Relaxed structures: AuAg2Cu2In7

Hydrostatic pressure was applied to AuAg2Cu2In7. The atoms and the lattice relaxed at each pressure.

AuAg2Cu2In7 (P2), relaxed in PBEsol (GPAW):
{"group": "P2", "cell": {"a": 5.303, "b": 9.501, "c": 5.4, "beta": 118.76}, "sites": [["Ag", "1a", 0, 0.0009, 0], ["Ag", "1c", 0.5, 0.5018, 0], ["Au", "1b", 0, 0.5854, 0.5], ["Cu", "1a", 0, 0.503, 0], ["Cu", "1c", 0.5, 0.9983, 0], ["In", "1b", 0, 0.8875, 0.5], ["In", "1d", 0.5, 0.0992, 0.5], ["In", "1d", 0.5, 0.4227, 0.5], ["In", "2e", 0.1574, 0.2542, 0.8139], ["In", "2e", 0.3391, 0.7463, 0.1861]]}

AuAg2Cu2In7 (P2), at 2 GPa, relaxed in r2SCAN (VASP):
{"group": "P2", "cell": {"a": 5.31, "b": 9.529, "c": 5.395, "beta": 118.41}, "sites": [["Ag", "1a", 0, 0.0016, 0], ["Ag", "1c", 0.5, 0.5027, 0], ["Au", "1b", 0, 0.5843, 0.5], ["Cu", "1a", 0, 0.5033, 0], ["Cu", "1c", 0.5, 0.9977, 0], ["In", "1b", 0, 0.8863, 0.5], ["In", "1d", 0.5, 0.0992, 0.5], ["In", "1d", 0.5, 0.4223, 0.5], ["In", "2e", 0.1585, 0.2544, 0.8142], ["In", "2e", 0.3374, 0.7469, 0.1866]]}

AuAg2Cu2In7 (P2), at 2 GPa, relaxed in PBEsol (GPAW):
{"group": "P2", "cell": {"a": 5.256, "b": 9.425, "c": 5.359, "beta": 118.68}, "sites": [["Ag", "1a", 0, 0.0009, 0], ["Ag", "1c", 0.5, 0.5016, 0], ["Au", "1b", 0, 0.5868, 0.5], ["Cu", "1a", 0, 0.5024, 0], ["Cu", "1c", 0.5, 0.9984, 0], ["In", "1b", 0, 0.8891, 0.5], ["In", "1d", 0.5, 0.0991, 0.5], ["In", "1d", 0.5, 0.4213, 0.5], ["In", "2e", 0.1571, 0.254, 0.8132], ["In", "2e", 0.3393, 0.7461, 0.1871]]}

AuAg2Cu2In7 (P2), at 4 GPa, relaxed in r2SCAN (VASP):
{"group": "P2", "cell": {"a": 5.259, "b": 9.465, "c": 5.353, "beta": 118.29}, "sites": [["Ag", "1a", 0, 0.0017, 0], ["Ag", "1c", 0.5, 0.5026, 0], ["Au", "1b", 0, 0.5859, 0.5], ["Cu", "1a", 0, 0.5026, 0], ["Cu", "1c", 0.5, 0.9976, 0], ["In", "1b", 0, 0.8881, 0.5], ["In", "1d", 0.5, 0.099, 0.5], ["In", "1d", 0.5, 0.421, 0.5], ["In", "2e", 0.1584, 0.2542, 0.8136], ["In", "2e", 0.3371, 0.7466, 0.1874]]}

AuAg2Cu2In7 (P2), at 4 GPa, relaxed in PBEsol (GPAW):
{"group": "P2", "cell": {"a": 5.21, "b": 9.361, "c": 5.327, "beta": 118.7}, "sites": [["Ag", "1a", 0, 0.0005, 0], ["Ag", "1c", 0.5, 0.5011, 0], ["Au", "1b", 0, 0.5887, 0.5], ["Cu", "1a", 0, 0.5019, 0], ["Cu", "1c", 0.5, 0.9982, 0], ["In", "1b", 0, 0.891, 0.5], ["In", "1d", 0.5, 0.0993, 0.5], ["In", "1d", 0.5, 0.4204, 0.5], ["In", "2e", 0.1566, 0.2537, 0.8126], ["In", "2e", 0.3402, 0.7458, 0.1881]]}

AuAg2Cu2In7 (P2), at 6 GPa, relaxed in r2SCAN (VASP):
{"group": "P2", "cell": {"a": 5.212, "b": 9.402, "c": 5.328, "beta": 118.36}, "sites": [["Ag", "1a", 0, 0.0013, 0], ["Ag", "1c", 0.5, 0.5022, 0], ["Au", "1b", 0, 0.5878, 0.5], ["Cu", "1a", 0, 0.5018, 0], ["Cu", "1c", 0.5, 0.9975, 0], ["In", "1b", 0, 0.8898, 0.5], ["In", "1d", 0.5, 0.0991, 0.5], ["In", "1d", 0.5, 0.4202, 0.5], ["In", "2e", 0.1579, 0.2539, 0.8131], ["In", "2e", 0.338, 0.7462, 0.1883]]}

AuAg2Cu2In7 (P2), at 6 GPa, relaxed in PBEsol (GPAW):
{"group": "P2", "cell": {"a": 5.171, "b": 9.306, "c": 5.299, "beta": 118.76}, "sites": [["Ag", "1a", 0, 0.0001, 0], ["Ag", "1c", 0.5, 0.5007, 0], ["Au", "1b", 0, 0.5901, 0.5], ["Cu", "1a", 0, 0.5015, 0], ["Cu", "1c", 0.5, 0.9982, 0], ["In", "1b", 0, 0.8923, 0.5], ["In", "1d", 0.5, 0.0995, 0.5], ["In", "1d", 0.5, 0.4197, 0.5], ["In", "2e", 0.156, 0.2534, 0.8123], ["In", "2e", 0.3411, 0.7456, 0.1888]]}
